Relaxed structures: GeGa2Te4

Biaxial strain was applied to GeGa2Te4 in the (0001) plane. Positive strain is tensile. Indices refer to the conventional cell of the ordered crystal (R3m). The atoms and the rest of the lattice relaxed, so that the only stress is the imposed one.

GeGa2Te4 (R3m), -0.8% biaxial strain in the (0001) plane, relaxed in rev-vdW-DF2 (VASP):
{"group": "R3m", "cell": {"a": 4.042, "c": 39.895}, "sites": [["Ga", "3a", 0, 0, 0], ["Ga", "3a", 0, 0, 0.5747], ["Ge", "3a", 0, 0, 0.426], ["Te", "3a", 0, 0, 0.1309], ["Te", "3a", 0, 0, 0.2902], ["Te", "3a", 0, 0, 0.7056], ["Te", "3a", 0, 0, 0.8726]]}

GeGa2Te4 (R3m), +0.8% biaxial strain in the (0001) plane, relaxed in rev-vdW-DF2 (VASP):
{"group": "R3m", "cell": {"a": 4.107, "c": 39.251}, "sites": [["Ga", "3a", 0, 0, 0.4259], ["Ga", "3a", 0, 0, 0.9998], ["Ge", "3a", 0, 0, 0.5735], ["Te", "3a", 0, 0, 0.1281], ["Te", "3a", 0, 0, 0.2941], ["Te", "3a", 0, 0, 0.71], ["Te", "3a", 0, 0, 0.8686]]}

GeGa2Te4 (R3m), +1.6% biaxial strain in the (0001) plane, relaxed in rev-vdW-DF2 (VASP):
{"group": "R3m", "cell": {"a": 4.139, "c": 38.879}, "sites": [["Ga", "3a", 0, 0, 0.0003], ["Ga", "3a", 0, 0, 0.5738], ["Ge", "3a", 0, 0, 0.4268], ["Te", "3a", 0, 0, 0.1317], ["Te", "3a", 0, 0, 0.2898], ["Te", "3a", 0, 0, 0.7061], ["Te", "3a", 0, 0, 0.8715]]}

GeGa2Te4 (R3m), +1.6% biaxial strain in the (0001) plane, other dimensions held, relaxed in rev-vdW-DF2 (VASP):
{"group": "R3m", "cell": {"a": 4.139, "c": 39.59}, "sites": [["Ga", "3a", 0, 0, 0.0003], ["Ga", "3a", 0, 0, 0.5744], ["Ge", "3a", 0, 0, 0.4261], ["Te", "3a", 0, 0, 0.1306], ["Te", "3a", 0, 0, 0.2903], ["Te", "3a", 0, 0, 0.7055], ["Te", "3a", 0, 0, 0.8728]]}
